InGa3Al2As5N (Cm)

This crystal was built from InGa3Al2N6 (Cm; itself made from GaN by substitution) by replacing 83.3% of the N by As in an ordered pattern.

How was it computed?
The geometry is from PBE (VASP, 520 eV cutoff) under symmetry constraints. Values from the machine-learned potential SevenNet-0 follow a separate relaxation.

Computing times, on virtual CPUs of a shared server
Method | k-points | One run
PBE (VASP) | 9×6×9 | 2.6 min on 12 CPUs
SevenNet-0 | n/a | under 1 s on 1 CPU
One run is the wall time to compute the 12-atom cell from scratch, at fixed geometry with those k-points, plus any analysis of its bands, orbitals and charges, which differs between methods.

What does the calculation predict?
Formation energy (eV/atom): PBE gives −0.248, SevenNet-0 gives −0.256
Volume per atom (Å³): PBE gives 22.21, SevenNet-0 gives 22.60

It has no band gap in PBE.

What is known of its stability?
At 0 K, SevenNet-0 finds it unstable, with imaginary vibration at the zone centre (down to 46i cm⁻¹). Its PBE energy of mixing from InGa3Al2N6 and InGa3Al2As6 in the Cm structure is +158 meV/atom.

Where are the atoms?
The crystal is monoclinic (Cm). Its primitive cell in extended XYZ format, in Å:
12
Lattice="0.7464 -3.8965 0 0.0209 0.004 6.4773 -9.8119 -3.8992 -0.0248" pbc="T T T"
N -0.716 -2.157 5.684
As -1.359 -4.3 2.487
As -3.446 -4.699 5.576
As -5.308 -3.036 2.539
As -7.797 -3.513 5.584
As -8.432 -5.655 2.357
Al -3.68 -4.744 3.144
Al -7.642 -3.484 3.136
Ga -0.733 -2.16 3.653
Ga -1.128 -4.256 6.381
Ga -8.688 -5.704 6.342
In -5.292 -3.033 6.407

Al has 4 As at 2.44 to 2.45 Å; In has 4 As at 2.61 to 2.68 Å.